Crystal record: MgIn2ZrN4 (Pmm2)

MgIn2ZrN4 was derived from MgSc2SnN4 (Pm; itself made from GaAlN2 by substitution) by replacing Sc by In, then replacing Sn by Zr.

We optimised the atoms and lattice with plane-wave r2SCAN in our DFT code, keeping the symmetry. We then ran the hybrid HSE06 (our DFT code) on the result. For comparison we relaxed it with PBEsol (our DFT code) and the machine-learned potential PET-OMAD-S.

Computing times, on virtual CPUs of a shared AMD EPYC server
Method | k-points | One run
r2SCAN (our DFT code) | 8×10×6 | 1.7 min on 1 CPU
r2SCAN (GPAW) | 8×10×6 | not given
PBEsol (our DFT code) | 8×10×6 | 51 s on 1 CPU
LAK (VASP) | 8×10×6 | not given
HSE06 (our DFT code) | 4×6×3 | 78 s on 1 CPU
HISS (our DFT code) | 4×6×3 | 82 s on 1 CPU
PET-OMAD-S | n/a | under 1 s on 1 CPU
One run is the wall time to compute the 8-atom cell from scratch, at fixed geometry with those k-points, plus any analysis of its bands, orbitals and charges, which differs between methods.

The crystal is orthorhombic (Pmm2). Its primitive cell in extended XYZ format, in Å:
8
Lattice="4.6552 0 -0.0002 0 3.7677 0 0.0003 0 6.4414" pbc="T T T"
N 0.275 0 2.163
N 2.603 0 6.348
N 0.275 1.884 5.395
N 2.603 1.884 3.277
Mg 2.603 0 2.195
In 0.275 0 0.067
In 0.275 1.884 3.15
Zr 2.603 1.884 5.316

Mg has 5 N at 2.17 to 2.33 Å; Zr has 5 N at 2.04 to 2.33 Å; In has 5 N at 2.10 to 2.33 Å.

Band gap (eV): r2SCAN gives 0.67, HSE06 gives 1.25, PBEsol gives 0.31
Formation energy (eV/atom): r2SCAN gives −0.713, PBEsol gives −0.589, PET-OMAD-S gives −0.612
Volume per atom (Å³): r2SCAN gives 14.12, PBEsol gives 14.01, PET-OMAD-S gives 14.04
Bulk modulus (GPa): PBEsol gives 147, PET-OMAD-S gives 141
Harmonic-mean electron mass (m_e): r2SCAN gives 0.138, PBEsol gives 0.112
Harmonic-mean hole mass (m_e): r2SCAN gives 0.75, PBEsol gives 0.75

In r2SCAN the gap is indirect; the valence edge is mainly N p; the conduction edge is mainly In s and N s. The hybrid HISS in our DFT code disagrees on the band gap, giving 1.82 eV.

At 0 K, PBEsol finds no imaginary vibration at the zone centre.